Relaxed structures: FeCo6Pd2

In FeCo6Pd2, a fraction x of the Pd atoms was replaced by Ni. Every composition used one cell of 9 atoms with 2 of these sites, and the atoms and the lattice relaxed.

FeCo6Pd2 (C2/m), spin-polarized, relaxed in PBEsol (VASP):
{"group": "C2/m", "cell": {"a": 13.166, "b": 2.554, "c": 7.553, "beta": 124.9}, "sites": [["Co", "4i", 0.0609, 0.5, 0.7795], ["Co", "4i", 0.1055, 0, 0.5603], ["Co", "4i", 0.2255, 0, 0.1045], ["Fe", "2a", 0, 0, 0], ["Pd", "4i", 0.1624, 0.5, 0.3245]]}

FeCo6NiPd (Cm), spin-polarized, relaxed in PBEsol (VASP):
{"group": "Cm", "cell": {"a": 12.919, "b": 2.51, "c": 7.436, "beta": 124.66}, "sites": [["Co", "2a", 0.0573, 0.5, 0.3363], ["Co", "2a", 0.1073, 0, 0.6524], ["Co", "2a", 0.2257, 0, 0.3492], ["Co", "2a", 0.2762, 0.5, 0.6663], ["Co", "2a", 0.3934, 0.5, 0.3393], ["Co", "2a", 0.4395, 0, 0.6566], ["Fe", "2a", 0.4951, 0.5, 0.9982], ["Ni", "2a", 0.3386, 0, 0.0013], ["Pd", "2a", 0.1669, 0.5, 0.0004]]}

FeCo6Ni2 (C2/m), spin-polarized, relaxed in PBEsol (VASP):
{"group": "C2/m", "cell": {"a": 12.749, "b": 2.452, "c": 7.359, "beta": 125.08}, "sites": [["Co", "4i", 0.0568, 0.5, 0.3387], ["Co", "4i", 0.1104, 0, 0.666], ["Co", "4i", 0.2234, 0, 0.3366], ["Fe", "2a", 0, 0, 0], ["Ni", "4i", 0.1665, 0.5, 0.0003]]}
